Cubic NaLiV4O8 from first principles

NaLiV4O8 was modelled from KLiTi4O8 (F-43m; itself made from LiTi2O4 by substitution) by replacing K by Na, then replacing Ti by V.

Structure relaxed by PBE in the program VASP. Relaxed separately: the machine-learned potential PET-OMat-S.

Computing times, on virtual CPUs of a shared server
Method | k-points | One run
PBE (VASP) | 7×7×7 | 4.1 min on 2 CPUs
PET-OMat-S | n/a | under 1 s on 1 CPU
One run is the wall time to compute the 14-atom cell from scratch, at fixed geometry with those k-points, plus any analysis of its bands, orbitals and charges, which differs between methods.

A machine-learned potential finds that this structure, once disturbed, distorts and gains at least 15 meV per atom. The density of states is a broadened average over interpolated bands, and can be 20% or more from the value at the Fermi level itself. PBE often misses the gap of magnetic compounds like this one. Bulk NaLiV4O8 was computed with parallel spins. At its relaxed geometry under PBE, one antiparallel start ends about 60 meV per magnetic atom higher, and no other order was tried.

The crystal is cubic (F-43m). Its primitive cell in POSCAR format:
NaLiV4O8
1.0
4.2102 0 4.2102
0 -4.2102 4.2102
4.2102 -4.2102 0
Li O Na V
1 8 1 4
Direct
0 0 0
0.3945 0.8165 0.3945
0.8659 0.8659 0.8659
0.8659 0.4023 0.8659
0.8165 0.3945 0.3945
0.3945 0.3945 0.3945
0.8659 0.8659 0.4023
0.4023 0.8659 0.8659
0.3945 0.3945 0.8165
0.25 0.25 0.25
0.628 0.628 0.628
0.116 0.628 0.628
0.628 0.628 0.116
0.628 0.116 0.628

At 0 K, PET-OMat-S finds it unstable, with imaginary vibration at the zone centre (down to 825i cm⁻¹).

Method | Formation energy (eV/atom) | Spin moment per atom (μB) | Volume per atom (Å³) | Density of states within 0.4 eV of E_F (states/eV per atom)
PBE | −2.264 | 0.42 | 10.66 | 0.60
PET-OMat-S | n/a | n/a | 11.26 | n/a

It has no band gap in PBE, and the states at the Fermi level are mainly V d.